Tetragonal ScFe2CoC from first principles

The starting structure is a calculated one from the Alexandria database (agm001640003).

r2SCAN: meta-GGA DFT (our DFT code), gave the structure
HSE06: hybrid DFT (our DFT code), relaxed for itself
PBEsol: plane-wave DFT (our DFT code), relaxed for itself

Computing times, on virtual CPUs of a shared AMD EPYC server
Method | k-points | One run
r2SCAN (our DFT code) | 11×11×11 | 64 s on 1 CPU
PBEsol (our DFT code) | 11×11×11 | 46 s on 1 CPU
r2SCAN+SOC (VASP) | 11×11×11 | not given
HLE17 (VASP) | 11×11×11 | not given
r2SCAN+rVV10 (our DFT code) | 11×11×11 | 47 s on 1 CPU
HSE06 (our DFT code) | 9×9×9 | 54 s on 8 CPUs
PBEsol+DMFT (w2dynamics) | 16×16×16 | not given
One run is the wall time to compute the 5-atom cell from scratch, at fixed geometry with those k-points, plus any analysis of its bands, orbitals and charges, which differs between methods. DMFT's k-points and times are for primitive cells, which can have fewer atoms, and one run covers its bands and all the iterations of its loop.

r2SCAN tends to overstate a metal's moments. The formation energy's elemental references include diamond-cubic C. HSE06 tends to make a metal's bands too wide and its moments too large, so a GGA is often nearer to measurement. The density of states is a broadened average over interpolated bands, and can be 20% or more from the value at the Fermi level itself. The spins were started parallel, and another order may lie lower.

The crystal is tetragonal (P4/mmm). Its primitive cell in extended XYZ format, in Å:
5
Lattice="3.8913 0 0 0 3.8913 0 0 0 3.923" pbc="T T T"
C 1.946 1.946 1.962
Sc 0 0 0
Fe 0 1.946 1.962
Fe 1.946 0 1.962
Co 1.946 1.946 0

Formation energy (eV/atom): r2SCAN gives −0.053, HSE06 gives −0.079, PBEsol gives −0.300
Spin moment per atom (μB): r2SCAN gives 1.06, HSE06 gives 1.25, PBEsol gives 0.10
Volume per atom (Å³): r2SCAN gives 11.88, HSE06 gives 12.68, PBEsol gives 10.67
Density of states at E_F (states/eV per atom): r2SCAN gives 0.91, HSE06 gives 0.30, PBEsol gives 0.84
Highest phonon at Γ (cm⁻¹): PBEsol gives 665

It has no band gap in r2SCAN, and the states at the Fermi level are mainly Fe d and Co d. It has none in HSE06 either. In VASP, PBEsol gives a spin moment per atom of 0.16 μB (while in our DFT code it gives 0.10 μB). The machine-learned potential SevenNet-l3i5 disagrees on the highest TO phonon at Γ, giving 498 cm⁻¹. RPA@PBEsol in the program VASP has no result, as its orbitals don't keep the cell's spin state. Dynamical mean-field theory (PBEsol+DMFT in w2dynamics; U = 7.3 eV and J = 0.88 eV on Co d; U = 6.6 eV and J = 0.82 eV on Fe d) describes the paramagnet at 600 K. Such results depend on U and J. The paramagnet is a Fermi liquid. It has a mass enhancement of 2.1 and unscreened d moments of up to 0.8 μB.

At 0 K, r2SCAN finds it unstable against strain, though PBEsol finds no imaginary vibration at the zone centre.